Relaxed structures: HfSnGe2O8

One point defect at a time was put into HfSnGe2O8: O vacancy (site 4 of 4); Hf-on-Ge antisite (site 2 of 2). The perfect cell has 24 atoms. Its lattice was held, and the atoms relaxed.

A neutral O vacancy (site 4 of 4) in HfSnGe2O8 (Cmm2), 24-atom cell, relaxed in r2SCAN (VASP):
23
Lattice="-4.5741 -4.6015 0 4.6294 -4.6018 0 -0.0276 4.6017 6.1134" pbc="T T T"
Hf 4.57 -4.542 0.035
O 1.537 -6.102 0.059
Hf 0.111 -4.684 0.066
O 3.126 -3.107 0.116
O 1.401 -1.393 0.117
O -1.369 -3.213 0.167
Ge -2.288 -2.3 1.535
O -0.888 -5.552 1.644
O 0.972 -3.681 1.644
Ge 2.238 -2.225 1.561
O -3.729 -3.633 1.664
O -0.963 -0.851 1.664
Ge 0.004 -4.579 3.042
O -1.376 -3.207 2.958
O -3.242 -1.351 2.955
O 1.377 -1.369 2.984
Ge 0.109 -0.108 3.035
Sn 2.587 -2.571 4.365
O 0.848 -3.717 4.478
Sn -2.327 -2.261 4.531
O -0.888 -0.817 4.48
O 3.722 -0.826 4.478
O 0.812 0.893 4.48

A neutral O vacancy (site 4 of 4) in HfSnGe2O8 (Cmm2), 24-atom cell, relaxed in PBEsol (VASP):
23
Lattice="-4.5814 -4.6088 0 4.6364 -4.6088 0 -0.0275 4.6088 6.1245" pbc="T T T"
Hf 4.564 -4.537 0.032
O 1.548 -6.12 0.056
Hf 0.12 -4.701 0.071
O 3.12 -3.102 0.122
O 1.39 -1.381 0.105
O -1.359 -3.231 0.184
Ge -2.288 -2.307 1.535
Ge 2.219 -2.206 1.543
O -0.884 -5.571 1.644
O 0.985 -3.692 1.644
O -3.741 -3.639 1.662
O -0.965 -0.847 1.662
O -1.379 -3.21 2.963
O -3.248 -1.353 2.96
O 1.387 -1.379 2.99
Ge 0.111 -0.111 3.039
Ge 0.003 -4.585 3.053
Sn 2.614 -2.598 4.378
O 0.84 -3.716 4.491
Sn -2.334 -2.261 4.536
O -0.885 -0.817 4.497
O 3.721 -0.818 4.491
O 0.811 0.89 4.497

A neutral Hf-on-Ge antisite (site 2 of 2) in HfSnGe2O8 (Cmm2), 24-atom cell, relaxed in r2SCAN (VASP):
24
Lattice="-4.5741 -4.6015 0 4.6294 -4.6018 0 -0.0276 4.6017 6.1134" pbc="T T T"
O 1.472 -6.038 0.141
O -1.417 -3.166 0.141
O 3.185 -3.166 0.078
O 1.444 -1.435 0.078
Hf 0 0 0.098
O -0.94 -5.575 1.5
O 0.995 -3.628 1.5
Ge 2.315 -2.301 1.531
O -3.651 -3.673 1.648
Ge -2.287 -2.301 1.567
O -0.923 -0.929 1.648
O -1.401 -3.181 2.945
O -3.173 -1.42 2.945
Hf 0.028 -4.602 3.025
O 3.238 -3.218 2.963
O 1.392 -1.384 2.963
Ge 0 0 3.011
O -0.855 -0.86 4.447
O 0.855 0.86 4.447
O 0.919 -3.705 4.611
Sn -2.287 -2.301 4.554
Sn 2.315 -2.301 4.576
O 3.711 -0.897 4.611
Hf 0 0 6.103

A neutral Hf-on-Ge antisite (site 2 of 2) in HfSnGe2O8 (Cmm2), 24-atom cell, relaxed in PBEsol (VASP):
24
Lattice="-4.5814 -4.6088 0 4.6364 -4.6088 0 -0.0275 4.6088 6.1245" pbc="T T T"
O 1.473 -6.046 0.142
O -1.418 -3.172 0.142
O 3.191 -3.172 0.079
O 1.445 -1.436 0.079
Hf 0 0 0.095
O -0.937 -5.579 1.503
O 0.992 -3.639 1.503
Ge 2.318 -2.304 1.534
O -3.659 -3.681 1.645
Ge -2.291 -2.304 1.569
O -0.922 -0.928 1.645
O -1.402 -3.188 2.95
O -3.179 -1.421 2.95
Hf 0.028 -4.609 3.032
O 3.241 -3.222 2.968
O 1.396 -1.387 2.968
Ge 0 0 3.016
O -0.854 -0.859 4.46
O 0.854 0.859 4.46
O 0.917 -3.714 4.619
Sn -2.291 -2.304 4.563
Sn 2.318 -2.304 4.586
O 3.719 -0.895 4.619
Hf 0 0 6.118
